Crystal record: MnZn3Se4 (P-43m)

MnZn3Se4 was built from MnCo3Se4 (P-43m) by replacing Co by Zn.

r2SCAN: meta-GGA DFT (our DFT code), gave the structure
HSE06: hybrid DFT (our DFT code), relaxed for itself
PBEsol: plane-wave DFT (our DFT code), relaxed for itself

Computing times, on virtual CPUs of a shared AMD EPYC server
Method | k-points | One run
r2SCAN (our DFT code) | 7×7×7 | 1.8 min on 1 CPU
PBEsol (our DFT code) | 7×7×7 | 67 s on 1 CPU
revTPSS (VASP) | 7×7×7 | not given
v2-sregTM (VASP) | 7×7×7 | not given
HSE06 (our DFT code) | 7×7×7 | 50 s on 16 CPUs
PBEsol+DMFT (w2dynamics) | 6×6×6 | not given
One run is the wall time to compute the 8-atom cell from scratch, at fixed geometry with those k-points, plus any analysis of its bands, orbitals and charges, which differs between methods. DMFT's k-points and times are for primitive cells, which can have fewer atoms, and one run covers its bands and all the iterations of its loop.

The formation energy's elemental references include antiferromagnetic fcc Mn. Bulk MnZn3Se4 was computed with parallel spins. At its relaxed geometry under PBEsol, the lower of two antiparallel starts ends within 15 meV per magnetic atom, so the true order is left open.

The crystal is cubic (P-43m). Its primitive cell in extended XYZ format, in Å:
8
Lattice="5.7337 0 0 0 5.7337 0 0 0 5.7337" pbc="T T T"
Mn 2.867 2.867 2.867
Zn 0 2.867 2.867
Zn 2.867 0 2.867
Zn 2.867 2.867 0
Se 1.402 1.402 1.402
Se 1.402 4.331 4.331
Se 4.331 4.331 1.402
Se 4.331 1.402 4.331

Band gap (eV): r2SCAN gives 1.58, HSE06 gives 2.09, PBEsol gives 1.06
Formation energy (eV/atom): r2SCAN gives −0.751, HSE06 gives −0.792, PBEsol gives −0.490
Spin moment per atom (μB): r2SCAN gives 0.62, HSE06 gives 0.62, PBEsol gives 0.62
Volume per atom (Å³): r2SCAN gives 23.56, HSE06 gives 24.40, PBEsol gives 22.52
Bulk modulus (GPa): PBEsol gives 33
Harmonic-mean electron mass (m_e): r2SCAN gives 0.158, HSE06 gives 0.174, PBEsol gives 0.126

In r2SCAN the conduction edge is mainly Zn s and Se s. LDA in the program VASP disagrees on the harmonic-mean electron mass, giving 1.195 m_e. Dynamical mean-field theory (PBEsol+DMFT in w2dynamics; U = 6 eV and J = 0.76 eV on Mn d; a static U of 3 eV on Se p) describes the paramagnet at 600 K. Such results depend on U and J, and a gap is typically 0.6 eV off. The paramagnet is an insulator, whose gap is set by a wide band with few states. It has a gap of about 1.8 eV and unscreened d moments of up to 4.7 μB.

At 0 K, r2SCAN finds no imaginary vibration at the zone centre.